Relaxed structures: SnSSe

In SnSSe, one Se atom in 8 was replaced by P, Sb or I. All runs used one cell of 24 atoms, in which the atoms and the lattice relaxed.

SnSSe (P21/m), relaxed in r2SCAN+D3(BJ) (VASP):
{"group": "P2_1/m", "cell": {"a": 6.117, "b": 3.744, "c": 6.475, "beta": 90.6}, "sites": [["S", "2e", 0.2367, 0.75, 0.0832], ["Se", "2e", 0.2597, 0.25, 0.5878], ["Sn", "2e", 0.0031, 0.25, 0.2461]]}

P substituting for Se in SnSSe (P21/m), 1 in 8, spin-polarized, relaxed in r2SCAN+D3(BJ) (VASP):
24
Lattice="-5.9599 0 6.5077 5.9536 0 6.5079 -5.9567 7.5228 -0.0001" pbc="T T T"
Sn 0.043 0.937 1.586
Se -4.398 2.821 2.695
Se -4.375 6.546 2.717
Se -1.552 0.947 3.81
Se -1.552 4.695 3.81
Sn -5.963 2.821 4.899
Sn 0.078 2.821 4.938
Sn -5.951 6.59 4.908
S -4.514 0.933 5.933
S -4.514 4.709 5.933
S 1.449 0.916 6.017
S 1.449 4.726 6.017
S -7.385 2.821 7.023
S -1.447 2.821 7.023
S -7.39 6.559 7.045
S -1.433 6.606 7.045
Sn -0.035 0.938 8.114
Sn -5.917 4.705 8.094
Sn -0.035 4.704 8.114
P -4.544 2.821 9.224
Se -4.378 6.619 9.225
Se -1.619 0.955 10.301
Se -1.619 4.687 10.301
Sn -5.954 6.575 11.415

P substituting for Se in SnSSe (P21/m), 1 in 8, spin-polarized, relaxed in PBE+D3(BJ) (VASP):
24
Lattice="-5.702 0 6.5384 5.6767 0 6.5208 -5.6894 7.5414 0.0088" pbc="T T T"
Sn 0.07 0.983 1.621
Se -4.148 2.828 2.704
Se -4.106 6.545 2.741
Se -1.577 0.964 3.819
Se -1.577 4.692 3.819
Sn -5.711 2.828 4.932
Sn 0.131 2.828 4.898
Sn -5.702 6.606 4.943
S -4.248 0.94 5.959
S 1.45 0.907 6.047
S -4.248 4.716 5.959
S 1.45 4.749 6.047
S -1.478 2.828 7.002
S -7.144 2.828 7.067
S -7.144 6.551 7.089
S -1.455 6.646 7.08
Sn -0.09 0.944 8.124
Sn -0.09 4.712 8.124
Sn -5.632 4.673 8.159
P -4.13 2.828 9.27
Se -4.118 6.653 9.271
Se -1.683 0.965 10.333
Se -1.683 4.692 10.333
Sn -5.714 6.592 11.472

Sb substituting for Se in SnSSe (P21/m), 1 in 8, relaxed in r2SCAN+D3(BJ) (VASP):
24
Lattice="-5.946 0 6.5875 5.846 0 6.5094 -5.896 7.6027 0.039" pbc="T T T"
Sn 0.022 0.901 1.587
Se -4.435 2.851 2.772
Se -4.367 6.55 2.789
Se -1.565 0.985 3.835
Se -1.565 4.717 3.835
Sn 0.119 2.851 4.949
Sn -5.997 2.851 4.987
Sn -5.928 6.706 4.988
S -4.554 0.933 5.959
S -4.554 4.769 5.959
S 1.4 0.886 6.123
S 1.4 4.816 6.123
S -1.49 2.851 7.002
S -7.371 2.851 7.135
S -7.399 6.633 7.127
S -1.503 6.672 7.088
Sn -0.137 0.957 8.165
Sn -0.137 4.745 8.165
Sn -5.924 4.801 8.174
Sb -4.052 2.851 9.279
Se -4.417 6.755 9.338
Se -1.759 0.961 10.357
Se -1.759 4.741 10.357
Sn -5.978 6.599 11.536

Sb substituting for Se in SnSSe (P21/m), 1 in 8, relaxed in PBE+D3(BJ) (VASP):
24
Lattice="-5.7457 0 6.6028 5.668 0 6.5417 -5.7068 7.6364 0.0306" pbc="T T T"
Sn -0.007 0.904 1.597
Se -4.235 2.864 2.775
Se -4.148 6.581 2.771
Se -1.578 1.001 3.862
Se -1.578 4.726 3.862
Sn -5.809 2.864 5.004
Sn 0.169 2.864 4.951
Sn -5.7 6.749 5.003
S -4.353 0.954 5.981
S -4.353 4.773 5.981
S 1.443 0.884 6.16
S 1.443 4.843 6.16
S -1.495 2.864 7.013
S -7.214 6.671 7.136
S -1.508 6.693 7.106
S -7.202 2.864 7.168
Sn -0.134 0.961 8.191
Sn -5.753 4.823 8.199
Sn -0.134 4.766 8.191
Sb -3.785 2.864 9.269
Se -4.186 6.783 9.343
Se -1.779 0.962 10.402
Se -1.779 4.765 10.402
Sn -5.739 6.614 11.575

I substituting for Se in SnSSe (P21/m), 1 in 8, relaxed in r2SCAN+D3(BJ) (VASP):
24
Lattice="-6.2183 0 6.4961 6.3057 0 6.578 -6.262 7.5166 -0.0409" pbc="T T T"
Sn -0.102 0.839 1.533
Se -4.643 2.819 2.672
Se -4.647 6.579 2.656
Se -1.558 0.958 3.828
Se -1.558 4.679 3.828
Sn -6.193 2.819 4.886
Sn -6.19 6.598 4.873
Sn -0.039 2.819 5.043
S -4.776 0.919 5.949
S -4.776 4.718 5.949
S 1.475 0.958 6.009
S 1.475 4.68 6.009
S -7.653 2.819 7.025
S -1.448 6.512 7.03
S -7.71 6.642 6.989
S -1.441 2.819 7.126
Sn -6.32 4.798 8.029
Sn 0.043 0.942 8.173
Sn 0.043 4.696 8.173
I -4.32 2.819 9.207
Se -4.603 6.575 9.193
Se -1.503 0.916 10.405
Se -1.503 4.721 10.405
Sn -6.146 6.556 11.41

I substituting for Se in SnSSe (P21/m), 1 in 8, relaxed in PBE+D3(BJ) (VASP):
24
Lattice="-5.9955 0 6.5153 6.0495 0 6.5684 -6.0225 7.5508 -0.0266" pbc="T T T"
Sn -0.146 0.839 1.534
Se -4.383 2.832 2.682
Se -4.39 6.625 2.658
Se -1.605 0.946 3.835
Se -1.605 4.717 3.835
Sn -5.944 2.832 4.91
Sn -5.932 6.631 4.893
Sn -0.053 2.832 5.037
S -4.528 0.928 5.997
S 1.489 0.963 6.02
S -4.528 4.735 5.997
S 1.489 4.7 6.02
S -7.469 2.832 7.026
S -1.486 6.525 7.018
S -7.509 6.689 6.991
S -1.469 2.832 7.131
Sn -6.141 4.824 8.049
Sn 0.024 0.944 8.178
Sn 0.024 4.719 8.178
I -4.134 2.832 9.22
Se -4.363 6.589 9.199
Se -1.529 0.91 10.421
Se -1.529 4.753 10.421
Sn -5.905 6.583 11.435
